Relaxed structures: Si3N4

The amount of O in Si3N4 was varied, by putting it in place of one N atom (site 1 of 2) in cells of 56, 28 and 14 atoms. In each cell the atoms and the lattice relaxed.

O substituting for N (site 1 of 2) in Si3N4 (P63/m), 3.12% O, relaxed in PBEsol (VASP):
{"group": "P-6", "cell": {"a": 7.618, "c": 11.714}, "sites": [["N", "1b", 0, 0, 0.5], ["N", "2g", 0, 0, 0.2469], ["N", "2h", "1/3", "2/3", 0.1242], ["N", "2h", "1/3", "2/3", 0.3749], ["N", "3j", 0.3638, 0.3622, 0], ["N", "3k", 0.3672, 0.3635, 0.5], ["N", "6l", 0.3354, 0.0325, 0.1249], ["N", "6l", 0.336, 0.0331, 0.3749], ["N", "6l", 0.3675, 0.3641, 0.25], ["O", "1a", 0, 0, 0], ["Si", "3j", 0.2712, 0.1047, 0], ["Si", "3k", 0.2608, 0.1013, 0.5], ["Si", "6l", 0.0727, 0.5653, 0.3754], ["Si", "6l", 0.0737, 0.5664, 0.1253], ["Si", "6l", 0.2609, 0.1022, 0.2508]]}

O substituting for N (site 1 of 2) in Si3N4 (P63/m), 6.25% O, relaxed in PBEsol (VASP):
{"group": "P-6", "cell": {"a": 7.58, "c": 5.934}, "sites": [["N", "1a", 0, 0, 0], ["N", "2h", "1/3", "2/3", 0.2513], ["N", "3j", 0.3711, 0.0044, 0], ["N", "3k", 0.3657, 0.0021, 0.5], ["N", "6l", 0.3334, 0.3008, 0.2502], ["O", "1b", 0, 0, 0.5], ["Si", "3j", 0.2623, 0.1586, 0], ["Si", "3k", 0.2723, 0.1672, 0.5], ["Si", "6l", 0.0725, 0.5071, 0.2499]]}

O substituting for N (site 1 of 2) in Si3N4 (P63/m), 12.5% O, relaxed in PBEsol (VASP):
{"group": "P-6", "cell": {"a": 7.744, "c": 2.896}, "sites": [["N", "1d", "1/3", "2/3", 0.5], ["N", "3j", 0.3683, 0.0026, 0], ["N", "3k", 0.3327, 0.3014, 0.5], ["O", "1a", 0, 0, 0], ["Si", "3j", 0.2699, 0.16, 0], ["Si", "3k", 0.0766, 0.514, 0.5]]}
